Crystal record: Sm5Rh7CoSn15 (Pm)

The starting structure is that of Nd5Rh8Sn15 (Pm), with Nd replaced by Sm, and the Rh on one of its sites replaced by Co.

Method
VASP relaxed the atoms and the lattice in PBE, with PBE PAW potentials (Co, Rh_pv, Sn_d, Sm_3), a 520 eV cutoff, Gaussian smearing of 0.1 eV and 4×6×2 k-points along the computed cell's own vectors. The spins are collinear and spin–orbit coupling is left out, so no moment has an orbital part. An atom's moment is the part within a sphere round it, so the atoms' moments needn't add up to the cell's.

Computing times, on virtual CPUs of a shared Intel Xeon server
Method | k-points | Work | Runs | Total CPU time
PBE (VASP) | 4×6×2 | 1 cell of 28 atoms, relaxed | 2 | 9.7 h
A total includes any relaxation, mostly from another method's geometry, and further runs for band edges, spin states, other properties or references, whose cells and meshes can differ.

The 4f electrons of Sm are frozen in the core, as in Sm³⁺, so no computed moment includes theirs. By Hund's rules the free ion has 0.71 μB, from spin and orbit together, and a crystal's field can lower that. The PBE formation energy is against the pure elements, each relaxed by the same method, and has no fitted corrections. In a test on known compounds, such values lay typically 0.05 eV per atom from measured enthalpies, and over 0.18 in one case of ten. It doesn't show whether the crystal is stable against other compounds.

Results
Property | Method and value
Net spin moment of the 28-atom cell, without the 4f electrons of Sm | PBE gives 0.00 μB
Formation energy | PBE gives −0.625 eV/atom
Volume | PBE gives 21.73 Å³ per atom

In PBE the state given has no atom with a moment of 0.1 μB or more, and no gap or one of under 0.1 eV. Its spins started with sizes of 2.5 μB on Co. The crystal was relaxed from a start with parallel spins. No antiparallel start was tried, and one might keep its moments. The relaxation kept the symmetry of the atoms and their starting spins. Any distortions of under 0.02 Å were then averaged out.

Structure
The crystal is monoclinic (Pm). Its 28-atom cell in fractional coordinates:
a, b, c = 7.307, 4.466, 18.639 Å; α, β, γ = 90°, 89.97°, 90°
Co 0.018 0 0.2841
Rh 0.2294 0 0.0368
Rh 0.2519 0 0.5344
Rh 0.7621 0.5 0.9554
Rh 0.7536 0.5 0.4656
Rh 0.4839 0 0.786
Rh 0.9875 0.5 0.7108
Rh 0.5191 0.5 0.2266
Sn 0.7236 0 0.1965
Sn 0.7794 0 0.6934
Sn 0.2752 0.5 0.8061
Sn 0.2103 0.5 0.3053
Sn 0.853 0 0.0323
Sn 0.6349 0 0.5314
Sn 0.1319 0.5 0.9687
Sn 0.3712 0.5 0.4677
Sn 0.3007 0 0.1827
Sn 0.2014 0 0.6813
Sn 0.6992 0.5 0.8145
Sn 0.8063 0.5 0.3202
Sn 0.0236 0.5 0.5653
Sn 0.5113 0 0.9339
Sn 0.9855 0 0.4286
Sm 0.0027 0.5 0.1442
Sm 0.499 0.5 0.6419
Sm 0.9969 0 0.8577
Sm 0.4946 0 0.3579
Sm 0.4939 0.5 0.0707

Spin moments in μB, without the 4f electrons of Sm, in the same order of atoms:
PBE: 0.00 0.00 0.00 0.00 0.00 0.00 0.00 0.00 0.00 0.00 0.00 0.00 0.00 0.00 0.00 0.00 0.00 0.00 0.00 0.00 0.00 0.00 0.00 0.00 0.00 0.00 0.00 0.00